Relaxed structures: AuAg

The crystal structure of AuAg was changed from CuPt type to P-6m2 or CsCl type. The composition was held, and the atoms and the lattice relaxed within each structure's symmetry.

AuAg (P-6m2), relaxed in PBE (VASP):
{"group": "P-6m2", "cell": {"a": 2.936, "c": 4.797}, "sites": [["Ag", "1b", 0, 0, 0.5], ["Au", "1e", "2/3", "1/3", 0]]}

AuAg (Pm-3m), unstable to distortion according to a learned potential, relaxed in PBE (VASP):
{"group": "Pm-3m", "cell": {"a": 3.303}, "sites": [["Ag", "1a", 0, 0, 0], ["Au", "1b", 0.5, 0.5, 0.5]]}
